Relaxed structures: Zr10MoW

In Zr10MoW, every Mo atom was replaced by Cr, Mn or Nb. Each began in the structure of Zr10MoW, and the atoms and the lattice relaxed within its symmetry.

Zr10CrW (P-1), relaxed in PBEsol:
{"group": "P-1", "cell": {"a": 5.709, "b": 6.684, "c": 7.592, "alpha": 102.74, "beta": 108.4, "gamma": 106.95}, "sites": [["Cr", "1f", 0.5, 0, 0.5], ["W", "1h", 0.5, 0.5, 0.5], ["Zr", "2i", 0.0044, 0.2542, 0.0052], ["Zr", "2i", 0.0603, 0.6114, 0.3579], ["Zr", "2i", 0.0659, 0.0977, 0.3553], ["Zr", "2i", 0.4785, 0.8253, 0.8075], ["Zr", "2i", 0.4802, 0.3176, 0.8071]]}

Zr10MnW (P-1), relaxed in PBEsol:
{"group": "P-1", "cell": {"a": 5.69, "b": 6.632, "c": 7.619, "alpha": 102.68, "beta": 108.28, "gamma": 106.76}, "sites": [["Mn", "1f", 0.5, 0, 0.5], ["W", "1h", 0.5, 0.5, 0.5], ["Zr", "2i", 0.0075, 0.256, 0.0076], ["Zr", "2i", 0.0622, 0.6144, 0.3587], ["Zr", "2i", 0.0709, 0.096, 0.3557], ["Zr", "2i", 0.4771, 0.826, 0.8083], ["Zr", "2i", 0.4789, 0.3152, 0.8063]]}

Zr10NbW (P-1), relaxed in PBEsol:
{"group": "P-1", "cell": {"a": 5.736, "b": 6.9, "c": 7.581, "alpha": 103.25, "beta": 108.6, "gamma": 107.53}, "sites": [["Nb", "1f", 0.5, 0, 0.5], ["W", "1h", 0.5, 0.5, 0.5], ["Zr", "2i", 0.0098, 0.758, 0.0079], ["Zr", "2i", 0.045, 0.1078, 0.3528], ["Zr", "2i", 0.0509, 0.5918, 0.3494], ["Zr", "2i", 0.4824, 0.3314, 0.813], ["Zr", "2i", 0.4829, 0.8151, 0.8119]]}
